Relaxed structures: WTi2VO8

One point defect at a time was put into WTi2VO8: O vacancy (next to 2 Ti and 1 V); W-on-Ti antisite. The perfect cell has 24 atoms. Its lattice was held, and the atoms relaxed.

A neutral W-on-Ti antisite in WTi2VO8 (Cmmm), 24-atom cell, spin-polarized, not the ground state, relaxed in PBEsol (doubtful):
24
Lattice="0 6.5077 0 -6.6224 0 0 3.3112 -3.2538 5.8433" pbc="T T T"
V -3.311 3.254 0.031
V 0 0 0.24
Ti -3.311 0 1.338
Ti 0 3.254 1.341
O -5.201 0 1.508
O -1.421 0 1.508
O -4.657 3.254 1.524
O -1.966 3.254 1.524
W 0 0 2.808
O -3.311 -1.303 2.933
O -3.311 1.303 2.933
O 0 1.924 2.934
O 0 4.583 2.934
W -3.311 3.254 2.953
O -2.014 3.254 4.348
O 2.014 3.254 4.348
O -1.345 0 4.367
O 1.345 0 4.367
Ti 0 3.254 4.357
W -3.311 0 4.477
O 0 -1.965 5.812
O -3.311 -1.42 5.783
O -3.311 1.42 5.783
O 0 1.965 5.812

A neutral W-on-Ti antisite in WTi2VO8 (Cmmm), 24-atom cell, spin-polarized, not the ground state, relaxed in r2SCAN (second run) (doubtful):
24
Lattice="0 6.523 0 -6.6031 0 0 3.3016 -3.2615 5.9395" pbc="T T T"
O 0 1.953 0.022
V -3.302 3.261 0.006
O 0 4.57 0.022
Ti -3.302 0 1.381
Ti 0 3.261 1.449
O -5.27 0 1.571
O -1.333 0 1.571
O -4.626 3.261 1.562
O -1.977 3.261 1.562
W 0 0 2.925
O -3.302 -1.304 2.988
O -3.302 1.304 2.988
O 0 1.955 2.99
W -3.302 3.261 2.95
O 0 4.568 2.99
O -1.342 0 4.385
O 1.342 0 4.385
O -1.997 3.261 4.372
O 1.997 3.261 4.372
W -3.302 0 4.509
Ti 0 3.261 4.466
O 0 -1.998 5.937
O 0 1.998 5.937
V -3.302 3.261 5.937
